Relaxed structures: C3NH5Br

Sheets with different numbers of layers were taken from layered C3NH5Br, stacked as in the bulk. Each sheet stands free in vacuum, and its atoms and in-plane lattice relaxed.

C3NH5Br (P-1), relaxed in LDA (SIESTA) (doubtful: it relaxed to a cell whose proportions differ from the given one's by over 8%):
{"group": "P-1", "cell": {"a": 4.242, "b": 5.85, "c": 8.573, "alpha": 102.4, "beta": 102.92, "gamma": 100.72}, "sites": [["Br", "2i", 0.3232, 0.7025, 0.3692], ["C", "2i", 0.2707, 0.9298, 0.8442], ["C", "2i", 0.3082, 0.1589, 0.9501], ["C", "2i", 0.4588, 0.7697, 0.8925], ["H", "2i", 0.1092, 0.0143, 0.3353], ["H", "2i", 0.1309, 0.3204, 0.3371], ["H", "2i", 0.1512, 0.2809, 0.9083], ["H", "2i", 0.1518, 0.8261, 0.5822], ["H", "2i", 0.426, 0.5877, 0.8057], ["N", "2i", 0.0327, 0.8548, 0.6823]]}

A sheet of C3NH5Br (P-1), 2 layers, relaxed in LDA (SIESTA):
40
Lattice="5.7233 0.0531 0 -2.6297 8.2134 0 0 0 21.1288" pbc="T T F"
Br 3.137 3.114 6.637
H 4.062 0.553 7.309
H -0.612 2.536 7.327
H 1.192 2.564 7.281
C 4.957 0.095 7.81
N 0.303 2.268 7.837
H 1.513 6.264 7.875
C 0.336 0.855 8.136
C 2.372 6.938 8.128
H 3.457 4.37 8.229
H 0.356 2.862 8.744
C 1.482 0.329 8.763
C 3.509 6.414 8.775
H 2.35 0.998 9.015
N 3.537 5.015 9.117
C -1.114 7.177 9.097
H -1.29 4.701 9.645
H -0.227 6.732 9.624
H 2.667 4.736 9.699
Br 0.732 4.236 10.37
Br 3.894 1.977 10.759
H 1.959 1.477 11.43
H 0.192 1.459 11.484
H 2.222 7.695 11.505
N 1.088 1.198 12.012
C 3.109 7.249 12.031
H 2.276 5.215 12.113
H 4.269 3.351 12.384
C 3.144 5.884 12.366
C -1.513 8.013 12.354
H 1.169 1.843 12.9
C -1.434 5.305 12.992
C -0.376 7.488 13.001
N 4.323 3.945 13.291
C -0.332 6.118 13.318
H 0.483 8.162 13.253
H -0.486 3.624 13.802
H 3.433 3.649 13.848
H 0.563 5.66 13.82
Br 1.488 3.098 14.492
